Relaxed structures: SrCo2GeP

The P and Ge atoms of SrCo2GeP were arranged in different patterns on the sites that they share. All patterns used one cell of 15 atoms with 6 of these sites, and the atoms and the lattice relaxed.

SrCo2GeP (Fmm2), I4mm order, relaxed in PBEsol (VASP):
{"group": "Fmm2", "cell": {"a": 5.337, "b": 5.338, "c": 11.645}, "sites": [["Co", "8b", 0.25, 0.25, 0.2657], ["Ge", "4a", 0, 0, 0.6503], ["P", "4a", 0, 0, 0.3581], ["Sr", "4a", 0, 0, 0.9997]]}
